Ir2NiCu (I4/mmm)

Ir2NiCu was derived from Co2NiCu (I4/mmm; itself made from Co3Cu by substitution) by replacing Co by Ir.

How was it computed?
The geometry is from PBE (VASP, 500 eV cutoff) under symmetry constraints. Values from the machine-learned potential MACE-MPA-0 follow a separate relaxation.

Computing times, on virtual CPUs of a shared server
Method | k-points | One run
PBE (VASP) | 14×14×14 | 3.9 min on 1 CPU
SCAN (VASP) | 14×14×14 | 2.3 min on 8 CPUs
MACE-MPA-0 | n/a | under 1 s on 1 CPU
One run is the wall time to compute the 4-atom cell from scratch, at fixed geometry with those k-points, plus any analysis of its bands, orbitals and charges, which differs between methods.

The properties listed below are for a state with no moment on Ni. The plasma energy is the unscreened one, from the bands' slopes on the Fermi surface, which was sampled on a fine grid of its own, and not on the k-mesh. It is not the plasmon's energy, which is shifted by transitions between bands. Among metals that have been measured, Drude fits to optical data mostly come within 10% of such values for simple and noble metals. They are up to about 40% lower for transition metals and their compounds, and lower still for strongly correlated ones. The mean over directions is a root mean square. Spin-orbit coupling can matter with Ir: in tests on metals with 5d elements, it lowered the plasma energy by 5% typically and 17% at most. The product ρλ of resistivity and mean free path follows from the Fermi surface alone, which was sampled on a fine grid of its own, and not on the k-mesh. It assumes one mean free path λ for all electrons, and gives neither ρ nor λ by itself. The smaller it is, the less resistivity a thin film's or wire's surfaces add. As a guide to real films it is rough: among metals that have been measured, fits to resistivity against thickness match it for some, and are larger for most, at times tenfold. The mean over directions is a harmonic one. Spin-orbit coupling can matter with Ir: in tests on W and Pt, it raised ρλ by 10 to 25%.

Where are the atoms?
data_Ir2NiCu
_symmetry_space_group_name_H-M 'I4/mmm'
_symmetry_Int_Tables_number 139
_cell_length_a 3.795
_cell_length_b 3.795
_cell_length_c 7.259
_cell_angle_alpha 90
_cell_angle_beta 90
_cell_angle_gamma 90
loop_
_atom_site_label
_atom_site_fract_x
_atom_site_fract_y
_atom_site_fract_z
Ir1 0 0.5 0.25
Ni1 0 0 0.5
Cu1 0 0 0

What does the calculation predict?
Property | PBE | MACE-MPA-0
Formation energy (eV/atom) | 0.157 | 0.152
Volume per atom (Å³) | 13.07 | 13.01
Drude plasma energy (mean over directions), in eV | 5.28 | n/a
Resistivity times mean free path, ρλ (mean over directions), in 10⁻¹⁶ Ω m² | 5.94 | n/a

It has no band gap in PBE, and the states at the Fermi level are mainly Ir d and Ni d.

What is known of its stability?
At 0 K, PBE finds no imaginary vibration at the zone centre. In PBE it is unstable against its elements.